Relaxed structures: Ta2Se5

One point defect at a time was put into Ta2Se5: Se vacancy (site 1 of 3); Ta interstitial. The perfect cell has 28 atoms. Its lattice was held, and the atoms relaxed.

Ta2Se5 (Pbam), relaxed in PBEsol (GPAW):
{"group": "Pbam", "cell": {"a": 6.18, "b": 15.992, "c": 3.972}, "sites": [["Se", "2b", 0, 0, 0.5], ["Se", "4g", 0.1189, 0.3849, 0], ["Se", "4h", 0.1965, 0.2057, 0.5], ["Ta", "4h", 0.1556, 0.8587, 0.5]]}

A neutral Se vacancy (site 1 of 3) in Ta2Se5 (Pbam), 28-atom cell, spin-polarized, relaxed in PBEsol (GPAW):
27
Lattice="-6.1799 0 -3.9723 6.1799 0 -3.9723 0 -15.9919 0" pbc="T T T"
Se 1.685 -4.702 -6.3
Se 0.331 -15.989 -6.246
Ta 0.599 -2.405 -6.165
Ta -0.741 -13.746 -5.974
Se 1.437 -12.731 -5.955
Ta 2.306 -10.28 -5.976
Se -1.667 -3.03 -5.973
Se -1.686 -11.313 -5.909
Se -3.024 -7.968 -5.847
Ta -2.27 -5.646 -5.837
Se -2.06 -14.295 -3.972
Se 4.028 -14.152 -3.972
Se -5.301 -9.908 -3.972
Se 0.942 -9.852 -3.972
Se 5.126 -5.984 -3.972
Se -0.69 -5.921 -3.972
Se 1.689 -2.296 -3.972
Se -3.024 -7.968 -2.098
Ta -2.27 -5.646 -2.108
Ta -0.741 -13.746 -1.971
Se 1.437 -12.731 -1.989
Se -1.686 -11.313 -2.036
Ta 2.306 -10.28 -1.969
Se -1.667 -3.03 -1.972
Ta 0.599 -2.405 -1.78
Se 0.331 -15.989 -1.699
Se 1.685 -4.702 -1.645

A neutral Ta interstitial in Ta2Se5 (Pbam), 28-atom cell, relaxed in PBEsol (GPAW):
29
Lattice="-6.1799 0 -3.9723 6.1799 0 -3.9723 0 -15.9919 0" pbc="T T T"
Ta -1.075 -13.733 -5.958
Se 1.1 -12.623 -5.958
Se -2.052 -11.26 -5.958
Ta 2.006 -10.256 -5.958
Ta -2.027 -5.743 -5.958
Se 2.033 -4.742 -5.958
Se -1.114 -3.378 -5.958
Ta 1.064 -2.275 -5.958
Se -0.007 -0.005 -5.958
Se -2.466 -14.241 -3.987
Se 3.714 -14.241 -3.957
Se 0.487 -9.693 -4.003
Se -0.504 -6.306 -4.003
Se -3.731 -1.756 -3.959
Se 2.448 -1.756 -3.985
Se -5.693 -9.693 -3.942
Se 5.676 -6.306 -3.942
Ta -1.118 -13.775 -1.986
Se 1.124 -12.743 -1.986
Se -1.997 -11.361 -1.986
Ta 1.847 -10.367 -1.986
Se -2.644 -8.189 -1.986
Ta -0.013 -8.001 -1.986
Se 2.624 -7.81 -1.986
Ta -1.861 -5.631 -1.986
Se 1.979 -4.635 -1.986
Se -1.146 -3.254 -1.986
Ta 1.098 -2.221 -1.986
Se -0.01 -0.003 -1.986
